Relaxed structures: SiO2

Biaxial strain was applied to SiO2 in the (001) plane. Positive strain is tensile. The atoms and the rest of the lattice relaxed, so that the only stress is the imposed one.

SiO2 (C2221), relaxed in r2SCAN+rVV10:
{"group": "C222_1", "cell": {"a": 4.835, "b": 8.768, "c": 8.077}, "sites": [["O", "4a", 0.2218, 0, 0.5], ["O", "4b", 0, 0.1504, 0.75], ["O", "8c", 0.1419, 0.2156, 0.0569], ["Si", "8c", 0.1079, 0.163, 0.5631]]}

SiO2 (C2221), -1% biaxial strain in the (001) plane, relaxed in HSE06:
{"group": "C222_1", "cell": {"a": 4.98, "b": 8.769, "c": 8.355}, "sites": [["O", "4a", 0.1677, 0, 0.5], ["O", "4b", 0, 0.1563, 0.75], ["O", "8c", 0.1904, 0.2148, 0.0381], ["Si", "8c", 0.07, 0.1644, 0.5631]]}

SiO2 (C2221), -1% biaxial strain in the (001) plane, relaxed in r2SCAN+rVV10:
{"group": "C222_1", "cell": {"a": 4.789, "b": 8.677, "c": 8.084}, "sites": [["O", "4a", 0.2335, 0, 0], ["O", "4b", 0, 0.1484, 0.25], ["O", "8c", 0.1433, 0.2112, 0.5576], ["Si", "8c", 0.11, 0.1626, 0.0636]]}

SiO2 (C2221), -0.5% biaxial strain in the (001) plane, relaxed in HSE06:
{"group": "C222_1", "cell": {"a": 5.005, "b": 8.813, "c": 8.344}, "sites": [["O", "4a", 0.1623, 0, 0], ["O", "4b", 0, 0.1572, 0.25], ["O", "8c", 0.1872, 0.2178, 0.5383], ["Si", "8c", 0.0703, 0.1646, 0.0629]]}

SiO2 (C2221), -0.5% biaxial strain in the (001) plane, relaxed in PBEsol:
{"group": "C222_1", "cell": {"a": 4.965, "b": 8.796, "c": 8.325}, "sites": [["O", "4a", 0.1836, 0, 0], ["O", "4b", 0, 0.1545, 0.25], ["O", "8c", 0.1785, 0.2141, 0.5437], ["Si", "8c", 0.0795, 0.164, 0.0629]]}

SiO2 (C2221), -0.5% biaxial strain in the (001) plane, relaxed in r2SCAN:
{"group": "C222_1", "cell": {"a": 4.909, "b": 8.773, "c": 8.21}, "sites": [["O", "4a", 0.1977, 0, 0.5], ["O", "4b", 0, 0.1532, 0.75], ["O", "8c", 0.1618, 0.2156, 0.049], ["Si", "8c", 0.0918, 0.1637, 0.5631]]}

SiO2 (C2221), -0.5% biaxial strain in the (001) plane, relaxed in r2SCAN+rVV10:
{"group": "C222_1", "cell": {"a": 4.813, "b": 8.721, "c": 8.082}, "sites": [["O", "4a", 0.2274, 0, 0.5], ["O", "4b", 0, 0.1493, 0.75], ["O", "8c", 0.1434, 0.2132, 0.057], ["Si", "8c", 0.1085, 0.1628, 0.5633]]}

SiO2 (C2221), +0.5% biaxial strain in the (001) plane, relaxed in HSE06:
{"group": "C222_1", "cell": {"a": 5.055, "b": 8.902, "c": 8.351}, "sites": [["O", "4a", 0.1455, 0, 0.5], ["O", "4b", 0, 0.159, 0.75], ["O", "8c", 0.1882, 0.223, 0.0361], ["Si", "8c", 0.0657, 0.165, 0.5625]]}

SiO2 (C2221), +0.5% biaxial strain in the (001) plane, relaxed in PBEsol:
{"group": "C222_1", "cell": {"a": 5.015, "b": 8.885, "c": 8.321}, "sites": [["O", "4a", 0.1701, 0, 0], ["O", "4b", 0, 0.1564, 0.25], ["O", "8c", 0.1768, 0.2192, 0.5426], ["Si", "8c", 0.0771, 0.1644, 0.0625]]}

SiO2 (C2221), +0.5% biaxial strain in the (001) plane, relaxed in r2SCAN:
{"group": "C222_1", "cell": {"a": 4.958, "b": 8.862, "c": 8.211}, "sites": [["O", "4a", 0.1836, 0, 0.5], ["O", "4b", 0, 0.1553, 0.75], ["O", "8c", 0.161, 0.2206, 0.0477], ["Si", "8c", 0.0888, 0.1641, 0.5626]]}

SiO2 (C2221), +0.5% biaxial strain in the (001) plane, relaxed in r2SCAN+rVV10:
{"group": "C222_1", "cell": {"a": 4.862, "b": 8.809, "c": 8.079}, "sites": [["O", "4a", 0.2149, 0, 0.5], ["O", "4b", 0, 0.1516, 0.75], ["O", "8c", 0.1419, 0.2178, 0.0561], ["Si", "8c", 0.1063, 0.1632, 0.5628]]}

SiO2 (C2221), +1% biaxial strain in the (001) plane, relaxed in HSE06:
{"group": "C222_1", "cell": {"a": 5.08, "b": 8.946, "c": 8.354}, "sites": [["O", "4a", 0.1365, 0, 0.5], ["O", "4b", 0, 0.16, 0.75], ["O", "8c", 0.1884, 0.226, 0.0349], ["Si", "8c", 0.0634, 0.1651, 0.5623]]}

SiO2 (C2221), +1% biaxial strain in the (001) plane, relaxed in r2SCAN:
{"group": "C222_1", "cell": {"a": 4.983, "b": 8.906, "c": 8.214}, "sites": [["O", "4a", 0.1758, 0, 0], ["O", "4b", 0, 0.1565, 0.25], ["O", "8c", 0.1607, 0.2232, 0.5469], ["Si", "8c", 0.087, 0.1643, 0.0624]]}

SiO2 (C2221), +1% biaxial strain in the (001) plane, relaxed in r2SCAN+rVV10:
{"group": "C222_1", "cell": {"a": 4.886, "b": 8.852, "c": 8.08}, "sites": [["O", "4a", 0.208, 0, 0.5], ["O", "4b", 0, 0.1527, 0.75], ["O", "8c", 0.1416, 0.2201, 0.0555], ["Si", "8c", 0.1048, 0.1634, 0.5626]]}

SiO2 (C2221), +1% biaxial strain in the (001) plane, other dimensions held, relaxed in HSE06:
{"group": "C222_1", "cell": {"a": 5.08, "b": 8.946, "c": 8.348}, "sites": [["O", "4a", 0.1372, 0, 0.5], ["O", "4b", 0, 0.16, 0.75], ["O", "8c", 0.1871, 0.2262, 0.0353], ["Si", "8c", 0.0642, 0.1652, 0.5622]]}

SiO2 (C2221), +1% biaxial strain in the (001) plane, other dimensions held, relaxed in PBEsol:
{"group": "C222_1", "cell": {"a": 5.04, "b": 8.929, "c": 8.322}, "sites": [["O", "4a", 0.1623, 0, 0], ["O", "4b", 0, 0.1575, 0.25], ["O", "8c", 0.1764, 0.2219, 0.5418], ["Si", "8c", 0.0754, 0.1646, 0.0623]]}

SiO2 (C2221), +1% biaxial strain in the (001) plane, other dimensions held, relaxed in r2SCAN:
{"group": "C222_1", "cell": {"a": 4.983, "b": 8.906, "c": 8.21}, "sites": [["O", "4a", 0.1761, 0, 0], ["O", "4b", 0, 0.1565, 0.25], ["O", "8c", 0.1602, 0.2233, 0.547], ["Si", "8c", 0.0873, 0.1643, 0.0624]]}

SiO2 (C2221), +1% biaxial strain in the (001) plane, other dimensions held, relaxed in r2SCAN+rVV10:
{"group": "C222_1", "cell": {"a": 4.886, "b": 8.852, "c": 8.076}, "sites": [["O", "4a", 0.2085, 0, 0.5], ["O", "4b", 0, 0.1527, 0.75], ["O", "8c", 0.1409, 0.2202, 0.0557], ["Si", "8c", 0.1052, 0.1635, 0.5626]]}
